Relaxed structures: C8H26Al2N4

In C8H26Al2N4, every C atom was replaced by Si or Ge. Each began in the structure of C8H26Al2N4, and the atoms and the lattice relaxed within its symmetry.

C8H26Al2N4 (P-1), relaxed in r2SCAN+rVV10:
{"group": "P-1", "cell": {"a": 6.067, "b": 6.776, "c": 8.488, "alpha": 81.32, "beta": 73.95, "gamma": 77.4}, "sites": [["Al", "2i", 0.4542, 0.9115, 0.8756], ["C", "2i", 0.0908, 0.2497, 0.3342], ["C", "2i", 0.2891, 0.3415, 0.8946], ["C", "2i", 0.2958, 0.7552, 0.2103], ["C", "2i", 0.4216, 0.2542, 0.4304], ["H", "2i", 0.0155, 0.1555, 0.4455], ["H", "2i", 0.0165, 0.4092, 0.3589], ["H", "2i", 0.0259, 0.2183, 0.2345], ["H", "2i", 0.1288, 0.2945, 0.971], ["H", "2i", 0.1377, 0.8622, 0.1965], ["H", "2i", 0.1893, 0.9185, 0.8784], ["H", "2i", 0.2733, 0.3724, 0.7674], ["H", "2i", 0.2804, 0.604, 0.1885], ["H", "2i", 0.3044, 0.4838, 0.9338], ["H", "2i", 0.3075, 0.7486, 0.3373], ["H", "2i", 0.3582, 0.1601, 0.5455], ["H", "2i", 0.3582, 0.4137, 0.4571], ["H", "2i", 0.3878, 0.7747, 0.5978], ["N", "2i", 0.3423, 0.2108, 0.2958], ["N", "2i", 0.4942, 0.1816, 0.9062]]}

Ge8H26Al2N4 (P-1), relaxed in rVV10:
{"group": "P-1", "cell": {"a": 7.276, "b": 7.282, "c": 9.815, "alpha": 90.61, "beta": 108.38, "gamma": 93.97}, "sites": [["Al", "2i", 0.4914, 0.1201, 0.1102], ["Ge", "2i", 0.0492, 0.7762, 0.6748], ["Ge", "2i", 0.2079, 0.733, 0.075], ["Ge", "2i", 0.3468, 0.2752, 0.7944], ["Ge", "2i", 0.3977, 0.7548, 0.5629], ["H", "2i", 0.0041, 0.4336, 0.3197], ["H", "2i", 0.0221, 0.1161, 0.2179], ["H", "2i", 0.0484, 0.1628, 0.4805], ["H", "2i", 0.0641, 0.882, 0.0593], ["H", "2i", 0.1387, 0.5865, 0.9515], ["H", "2i", 0.1469, 0.1903, 0.7932], ["H", "2i", 0.248, 0.6381, 0.2205], ["H", "2i", 0.29, 0.2071, 0.0951], ["H", "2i", 0.3115, 0.5572, 0.5067], ["H", "2i", 0.3214, 0.8879, 0.4387], ["H", "2i", 0.3763, 0.256, 0.6466], ["H", "2i", 0.3783, 0.237, 0.3878], ["H", "2i", 0.3802, 0.479, 0.8475], ["N", "2i", 0.3178, 0.8218, 0.7191], ["N", "2i", 0.4512, 0.8514, 0.071]]}
